Relaxed structures: Al2B2N3P

In Al2B2N3P, every Al atom was replaced by Ga or In. Each began in the structure of Al2B2N3P, and the atoms and the lattice relaxed within its symmetry.

Ga2B2N3P (P3m1), held on the lattice of Al2B2N3P, relaxed in PBE+D3(BJ) (VASP):
{"group": "P3m1", "cell": {"a": 2.646, "c": 14.969}, "sites": [["B", "1a", 0, 0, 0.0868], ["B", "1a", 0, 0, 0.8774], ["Ga", "1a", 0, 0, 0.2964], ["Ga", "1a", 0, 0, 0.6192], ["N", "1b", "1/3", "2/3", 0.8793], ["N", "1c", "2/3", "1/3", 0.0879], ["N", "1c", "2/3", "1/3", 0.6901], ["P", "1b", "1/3", "2/3", 0.4628]]}
